Relaxed structures: ZrNbCN

Biaxial strain was applied to ZrNbCN in the (001) plane. Positive strain is tensile. Indices refer to the conventional cell of the ordered crystal (Pmma). The atoms and the rest of the lattice relaxed, so that the only stress is the imposed one.

ZrNbCN (Pmma), relaxed in LAK (VASP):
{"group": "Pmma", "cell": {"a": 5.488, "b": 3.164, "c": 5.563}, "sites": [["C", "2d", 0, 0.5, 0.5], ["N", "2a", 0, 0, 0], ["Nb", "2e", 0.25, 0, 0.6587], ["Zr", "2f", 0.25, 0.5, 0.159]]}

ZrNbCN (Pmma), relaxed in TM (VASP):
{"group": "Pmma", "cell": {"a": 5.405, "b": 3.128, "c": 5.475}, "sites": [["C", "2d", 0, 0.5, 0.5], ["N", "2a", 0, 0, 0], ["Nb", "2e", 0.25, 0, 0.6607], ["Zr", "2f", 0.25, 0.5, 0.1602]]}

ZrNbCN (Pmma), -0.5% biaxial strain in the (001) plane, relaxed in r2SCAN (VASP):
{"group": "Pmma", "cell": {"a": 5.4, "b": 3.116, "c": 5.508}, "sites": [["C", "2d", 0, 0.5, 0.5], ["N", "2a", 0, 0, 0], ["Nb", "2e", 0.25, 0, 0.6605], ["Zr", "2f", 0.25, 0.5, 0.1593]]}

ZrNbCN (Pmma), -0.5% biaxial strain in the (001) plane, relaxed in PBEsol (VASP):
{"group": "Pmma", "cell": {"a": 5.349, "b": 3.1, "c": 5.465}, "sites": [["C", "2d", 0, 0.5, 0.5], ["N", "2a", 0, 0, 0], ["Nb", "2e", 0.25, 0, 0.6621], ["Zr", "2f", 0.25, 0.5, 0.16]]}

ZrNbCN (Pmma), -0.5% biaxial strain in the (001) plane, relaxed in TM (VASP):
{"group": "Pmma", "cell": {"a": 5.379, "b": 3.112, "c": 5.491}, "sites": [["C", "2d", 0, 0.5, 0.5], ["N", "2a", 0, 0, 0], ["Nb", "2e", 0.25, 0, 0.6609], ["Zr", "2f", 0.25, 0.5, 0.1605]]}

ZrNbCN (Pmma), +0.5% biaxial strain in the (001) plane, relaxed in r2SCAN (VASP):
{"group": "Pmma", "cell": {"a": 5.454, "b": 3.148, "c": 5.477}, "sites": [["C", "2d", 0, 0.5, 0.5], ["N", "2a", 0, 0, 0], ["Nb", "2e", 0.25, 0, 0.6603], ["Zr", "2f", 0.25, 0.5, 0.159]]}

ZrNbCN (Pmma), +0.5% biaxial strain in the (001) plane, relaxed in PBEsol (VASP):
{"group": "Pmma", "cell": {"a": 5.403, "b": 3.131, "c": 5.433}, "sites": [["C", "2d", 0, 0.5, 0.5], ["N", "2a", 0, 0, 0], ["Nb", "2e", 0.25, 0, 0.6617], ["Zr", "2f", 0.25, 0.5, 0.1594]]}

ZrNbCN (Pmma), +0.5% biaxial strain in the (001) plane, relaxed in TM (VASP):
{"group": "Pmma", "cell": {"a": 5.433, "b": 3.144, "c": 5.46}, "sites": [["C", "2d", 0, 0.5, 0.5], ["N", "2a", 0, 0, 0], ["Nb", "2e", 0.25, 0, 0.6605], ["Zr", "2f", 0.25, 0.5, 0.1599]]}

ZrNbCN (Pmma), +1% biaxial strain in the (001) plane, relaxed in r2SCAN (VASP):
{"group": "Pmma", "cell": {"a": 5.481, "b": 3.163, "c": 5.462}, "sites": [["C", "2d", 0, 0.5, 0.5], ["N", "2a", 0, 0, 0], ["Nb", "2e", 0.25, 0, 0.6603], ["Zr", "2f", 0.25, 0.5, 0.1588]]}

ZrNbCN (Pmma), +1% biaxial strain in the (001) plane, relaxed in PBEsol (VASP):
{"group": "Pmma", "cell": {"a": 5.43, "b": 3.146, "c": 5.417}, "sites": [["C", "2d", 0, 0.5, 0.5], ["N", "2a", 0, 0, 0], ["Nb", "2e", 0.25, 0, 0.6615], ["Zr", "2f", 0.25, 0.5, 0.1592]]}

ZrNbCN (Pmma), +1% biaxial strain in the (001) plane, relaxed in LAK (VASP):
{"group": "Pmma", "cell": {"a": 5.543, "b": 3.195, "c": 5.533}, "sites": [["C", "2d", 0, 0.5, 0.5], ["N", "2a", 0, 0, 0], ["Nb", "2e", 0.25, 0, 0.6585], ["Zr", "2f", 0.25, 0.5, 0.1587]]}

ZrNbCN (Pmma), +1% biaxial strain in the (001) plane, relaxed in TM (VASP):
{"group": "Pmma", "cell": {"a": 5.46, "b": 3.159, "c": 5.445}, "sites": [["C", "2d", 0, 0.5, 0.5], ["N", "2a", 0, 0, 0], ["Nb", "2e", 0.25, 0, 0.6603], ["Zr", "2f", 0.25, 0.5, 0.1596]]}

ZrNbCN (Pmma), +1% biaxial strain in the (001) plane, other dimensions held, relaxed in r2SCAN (VASP):
{"group": "Pmma", "cell": {"a": 5.481, "b": 3.163, "c": 5.492}, "sites": [["C", "2d", 0, 0.5, 0.5], ["N", "2a", 0, 0, 0], ["Nb", "2e", 0.25, 0, 0.6599], ["Zr", "2f", 0.25, 0.5, 0.1588]]}

ZrNbCN (Pmma), +1% biaxial strain in the (001) plane, other dimensions held, relaxed in PBEsol (VASP):
{"group": "Pmma", "cell": {"a": 5.43, "b": 3.146, "c": 5.449}, "sites": [["C", "2d", 0, 0.5, 0.5], ["N", "2a", 0, 0, 0], ["Nb", "2e", 0.25, 0, 0.6613], ["Zr", "2f", 0.25, 0.5, 0.1592]]}

ZrNbCN (Pmma), +1% biaxial strain in the (001) plane, other dimensions held, relaxed in TM (VASP):
{"group": "Pmma", "cell": {"a": 5.46, "b": 3.159, "c": 5.475}, "sites": [["C", "2d", 0, 0.5, 0.5], ["N", "2a", 0, 0, 0], ["Nb", "2e", 0.25, 0, 0.66], ["Zr", "2f", 0.25, 0.5, 0.1596]]}
